Relaxed structures: YInN2

A uniaxial stress strained YInN2 along [110]. Positive strain is tensile. Indices refer to the conventional cell of the ordered crystal (P4/mmm). On the cubic axes of the simpler crystal in which In and Y aren't told apart, [110] is of the type <100>. The atoms and the rest of the lattice relaxed, so that the only stress is the imposed one.

YInN2 (P4/mmm), relaxed in PBE (GPAW):
{"group": "P4/mmm", "cell": {"a": 3.405, "c": 4.814}, "sites": [["In", "1a", 0, 0, 0], ["N", "1b", 0, 0, 0.5], ["N", "1c", 0.5, 0.5, 0], ["Y", "1d", 0.5, 0.5, 0.5]]}

YInN2 (P4/mmm), -2% uniaxial strain along [110], relaxed in PBE (GPAW):
{"group": "Cmmm", "cell": {"a": 4.718, "b": 4.84, "c": 4.841}, "sites": [["In", "2a", 0, 0, 0], ["N", "2b", 0, 0.5, 0], ["N", "2d", 0, 0, 0.5], ["Y", "2c", 0, 0.5, 0.5]]}

YInN2 (P4/mmm), -1% uniaxial strain along [110], relaxed in PBE (GPAW):
{"group": "Cmmm", "cell": {"a": 4.767, "b": 4.827, "c": 4.827}, "sites": [["In", "2a", 0, 0, 0], ["N", "2b", 0, 0.5, 0], ["N", "2d", 0, 0, 0.5], ["Y", "2c", 0, 0.5, 0.5]]}

YInN2 (P4/mmm), +1% uniaxial strain along [110], relaxed in PBE (GPAW):
{"group": "Cmmm", "cell": {"a": 4.803, "b": 4.863, "c": 4.801}, "sites": [["In", "2a", 0, 0, 0], ["N", "2b", 0, 0.5, 0], ["N", "2d", 0, 0, 0.5], ["Y", "2c", 0, 0.5, 0.5]]}

YInN2 (P4/mmm), +2% uniaxial strain along [110], relaxed in PBE (GPAW):
{"group": "Cmmm", "cell": {"a": 4.792, "b": 4.911, "c": 4.79}, "sites": [["In", "2a", 0, 0, 0], ["N", "2b", 0, 0.5, 0], ["N", "2d", 0, 0, 0.5], ["Y", "2c", 0, 0.5, 0.5]]}

YInN2 (P4/mmm), +2% uniaxial strain along [110], other dimensions held, relaxed in PBE (GPAW):
{"group": "Cmmm", "cell": {"a": 4.815, "b": 4.911, "c": 4.814}, "sites": [["In", "2a", 0, 0, 0], ["N", "2b", 0, 0.5, 0], ["N", "2d", 0, 0, 0.5], ["Y", "2c", 0, 0.5, 0.5]]}
